Relaxed structures: Ba3HfTi2O9

One point defect at a time was put into Ba3HfTi2O9: O vacancy (next to 2 Ti); Ba vacancy (site 2 of 2). The perfect cell has 30 atoms. Its lattice was held, and the atoms relaxed.

Ba3HfTi2O9 (P-3m1), relaxed in r2SCAN:
{"group": "P-3m1", "cell": {"a": 5.73, "c": 7.025}, "sites": [["Ba", "1a", 0, 0, 0], ["Ba", "2d", "1/3", "2/3", 0.6722], ["Hf", "1b", 0, 0, 0.5], ["O", "3e", 0, 0.5, 0], ["O", "6i", 0.1712, 0.3424, 0.3271], ["Ti", "2d", "1/3", "2/3", 0.1634]]}

Ba3HfTi2O9 (P-3m1), relaxed in r2SCAN+D3(BJ):
{"group": "P-3m1", "cell": {"a": 5.714, "c": 7.005}, "sites": [["Ba", "1a", 0, 0, 0], ["Ba", "2d", "1/3", "2/3", 0.3281], ["Hf", "1b", 0, 0, 0.5], ["O", "3e", 0, 0.5, 0], ["O", "6i", 0.1712, 0.3425, 0.6729], ["Ti", "2d", "1/3", "2/3", 0.8368]]}

A neutral Ba vacancy (site 2 of 2) in Ba3HfTi2O9 (P-3m1), 30-atom cell, spin-polarized, relaxed in r2SCAN:
29
Lattice="5.7302 0 0 -2.8651 4.9625 0 0 0 14.05" pbc="T T T"
Ba 0 0 0.05
Ti 2.865 1.654 1.258
O 1.48 0.855 2.287
O 4.25 0.855 2.287
O 2.865 3.253 2.287
Hf 0 0 3.444
Ba 2.865 1.654 4.657
O 0 1.668 4.768
O -1.42 4.128 4.768
O 1.42 4.128 4.768
Ti 0 3.308 5.699
Ba 0 0 7.031
O 2.865 0.021 7.037
O 1.451 2.47 7.037
O 4.279 2.47 7.037
Ti 2.865 1.654 8.117
O 1.468 0.848 9.337
O 4.262 0.848 9.337
Ba 0 3.308 9.317
O 2.865 3.267 9.337
Hf 0 0 10.558
Ba 2.865 1.654 11.717
O 0 1.697 11.766
O -1.395 4.114 11.766
O 1.395 4.114 11.766
Ti 0 3.308 13.026
O 2.865 0.013 14.013
O 1.444 2.474 14.013
O 4.286 2.475 14.013

A neutral Ba vacancy (site 2 of 2) in Ba3HfTi2O9 (P-3m1), 30-atom cell, spin-polarized, relaxed in PBEsol:
29
Lattice="5.6978 0 0 -2.8489 4.9344 0 0 0 13.9723" pbc="T T T"
Ba 0 0 0.051
Ti 2.849 1.645 1.231
O 1.472 0.85 2.272
O 4.226 0.85 2.272
O 2.849 3.235 2.272
Hf 0 0 3.428
Ba 2.849 1.645 4.624
O 0 1.655 4.75
O -1.415 4.107 4.75
O 1.415 4.107 4.75
Ti 0 3.29 5.693
Ba 0 0 6.99
O 2.849 0.014 6.997
O 1.437 2.46 6.997
O 4.261 2.46 6.997
Ti 2.849 1.645 8.073
O 1.463 0.844 9.28
O 4.235 0.844 9.28
O 2.849 3.246 9.28
Ba 0 3.29 9.27
Hf 0 0 10.503
Ba 2.849 1.645 11.662
O 0 1.691 11.697
O -1.385 4.089 11.697
O 1.385 4.089 11.697
Ti 0 3.29 12.968
O 2.849 0.02 13.928
O 1.442 2.457 13.929
O 4.256 2.457 13.928

A neutral Ba vacancy (site 2 of 2) in Ba3HfTi2O9 (P-3m1), 30-atom cell, spin-polarized, relaxed in r2SCAN+D3(BJ):
29
Lattice="5.7138 0 0 -2.8569 4.9483 0 0 0 14.0095" pbc="T T T"
Ba 0 0 0.05
Ti 2.857 1.65 1.243
O 1.476 0.852 2.28
O 4.238 0.852 2.28
O 2.857 3.244 2.28
Hf 0 0 3.437
Ba 2.857 1.649 4.64
O 0 1.663 4.754
O -1.417 4.117 4.754
O 1.417 4.117 4.754
Ti 0 3.299 5.693
Ba 0 0 7.011
O 2.857 0.018 7.015
O 1.444 2.465 7.015
O 4.27 2.465 7.015
Ti 2.857 1.649 8.096
O 1.465 0.846 9.31
O 4.249 0.846 9.31
Ba 0 3.299 9.292
O 2.857 3.257 9.31
Hf 0 0 10.528
Ba 2.857 1.649 11.681
O 0 1.694 11.733
O -1.39 4.101 11.733
O 1.39 4.101 11.733
Ti 0 3.299 12.983
O 2.857 0.016 13.975
O 1.442 2.466 13.975
O 4.272 2.466 13.975
